Relaxed structures: RhNiP

In RhNiP, one P atom in 9 (3-fold site) was replaced by S, As or Se. All runs used one cell of 27 atoms, in which the atoms and the lattice relaxed.

RhNiP (P31m), relaxed in r2SCAN:
{"group": "P31m", "cell": {"a": 5.924, "c": 3.504}, "sites": [["Ni", "3c", 0, 0.7412, 0.9999], ["P", "1a", 0, 0, 0.5001], ["P", "2b", "1/3", "2/3", 0.0003], ["Rh", "3c", 0, 0.3899, 0.4999]]}

RhNiP (P31m), relaxed in PBEsol:
{"group": "P31m", "cell": {"a": 5.901, "c": 3.479}, "sites": [["Ni", "3c", 0, 0.7421, 0], ["P", "1a", 0, 0, 0.5001], ["P", "2b", "1/3", "2/3", 0.0002], ["Rh", "3c", 0, 0.3921, 0.4999]]}

S substituting for P (3-fold site) in RhNiP (P31m), 1 in 9, relaxed in r2SCAN:
{"group": "R3", "cell": {"a": 10.303, "c": 10.502}, "sites": [["Ni", "9b", 0.172, 0.7485, 0.6686], ["Ni", "9b", 0.1723, 0.7489, 0.3332], ["Ni", "9b", 0.1751, 0.7461, 0.9986], ["P", "3a", 0, 0, 0.0026], ["P", "3a", 0, 0, 0.6645], ["P", "9b", 0.0009, 0.3337, 0.3335], ["P", "9b", 0.0013, 0.6673, 0.5001], ["Rh", "9b", 0.0738, 0.207, 0.8343], ["Rh", "9b", 0.074, 0.2171, 0.5047], ["Rh", "9b", 0.0749, 0.218, 0.1615], ["S", "3a", 0, 0, 0.33]]}

S substituting for P (3-fold site) in RhNiP (P31m), 1 in 9, relaxed in PBEsol:
{"group": "R3", "cell": {"a": 10.262, "c": 10.419}, "sites": [["Ni", "9b", 0.1715, 0.7492, 0.6695], ["Ni", "9b", 0.1715, 0.7486, 0.3327], ["Ni", "9b", 0.1748, 0.7461, 0.9983], ["P", "3a", 0, 0, 0.0052], ["P", "3a", 0, 0, 0.662], ["P", "9b", 0.001, 0.3337, 0.3334], ["P", "9b", 0.0019, 0.6674, 0.5001], ["Rh", "9b", 0.0716, 0.2029, 0.8348], ["Rh", "9b", 0.0727, 0.2163, 0.5041], ["Rh", "9b", 0.0738, 0.217, 0.1618], ["S", "3a", 0, 0, 0.3291]]}

As substituting for P (3-fold site) in RhNiP (P31m), 1 in 9, relaxed in r2SCAN:
{"group": "R3", "cell": {"a": 10.327, "c": 10.501}, "sites": [["As", "3a", 0, 0, 0.3338], ["Ni", "9b", 0.1666, 0.7515, 0.9986], ["Ni", "9b", 0.1727, 0.7488, 0.3312], ["Ni", "9b", 0.1743, 0.7518, 0.6698], ["P", "3a", 0, 0, 0.0051], ["P", "3a", 0, 0, 0.6629], ["P", "9b", 0, 0.3334, 0.3333], ["P", "9b", 0.002, 0.667, 0.4998], ["Rh", "9b", 0.0725, 0.2005, 0.8331], ["Rh", "9b", 0.0743, 0.2142, 0.166], ["Rh", "9b", 0.0747, 0.2171, 0.5009]]}

As substituting for P (3-fold site) in RhNiP (P31m), 1 in 9, relaxed in PBEsol:
{"group": "R3", "cell": {"a": 10.291, "c": 10.42}, "sites": [["As", "3a", 0, 0, 0.0008], ["Ni", "9b", 0.1665, 0.7513, 0.6651], ["Ni", "9b", 0.172, 0.7482, 0.9974], ["Ni", "9b", 0.1735, 0.7514, 0.337], ["P", "3a", 0, 0, 0.327], ["P", "3a", 0, 0, 0.6739], ["P", "9b", 0.0002, 0.3334, 0.3334], ["P", "9b", 0.0024, 0.667, 0.1664], ["Rh", "9b", 0.0705, 0.1983, 0.4998], ["Rh", "9b", 0.073, 0.2139, 0.8327], ["Rh", "9b", 0.0736, 0.2175, 0.1675]]}

Se substituting for P (3-fold site) in RhNiP (P31m), 1 in 9, relaxed in r2SCAN:
{"group": "R3", "cell": {"a": 10.36, "c": 10.504}, "sites": [["Ni", "9b", 0.1667, 0.7494, 0.9983], ["Ni", "9b", 0.1729, 0.748, 0.331], ["Ni", "9b", 0.1744, 0.7499, 0.6701], ["P", "3a", 0, 0, 0.0038], ["P", "3a", 0, 0, 0.6651], ["P", "9b", 0.0002, 0.3328, 0.6673], ["P", "9b", 0.0025, 0.6672, 0.4997], ["Rh", "9b", 0.0731, 0.2025, 0.8326], ["Rh", "9b", 0.0748, 0.2185, 0.1636], ["Rh", "9b", 0.0754, 0.2222, 0.5036], ["Se", "3a", 0, 0, 0.3331]]}

Se substituting for P (3-fold site) in RhNiP (P31m), 1 in 9, relaxed in PBEsol:
{"group": "R3", "cell": {"a": 10.325, "c": 10.41}, "sites": [["Ni", "9b", 0.1669, 0.7493, 0.9978], ["Ni", "9b", 0.172, 0.7477, 0.3307], ["Ni", "9b", 0.1736, 0.7502, 0.6709], ["P", "3a", 0, 0, 0.0069], ["P", "3a", 0, 0, 0.6619], ["P", "9b", 0.0007, 0.3339, 0.3338], ["P", "9b", 0.0032, 0.6672, 0.4997], ["Rh", "9b", 0.0708, 0.1992, 0.8331], ["Rh", "9b", 0.0739, 0.218, 0.1633], ["Rh", "9b", 0.0741, 0.2214, 0.5036], ["Se", "3a", 0, 0, 0.3326]]}
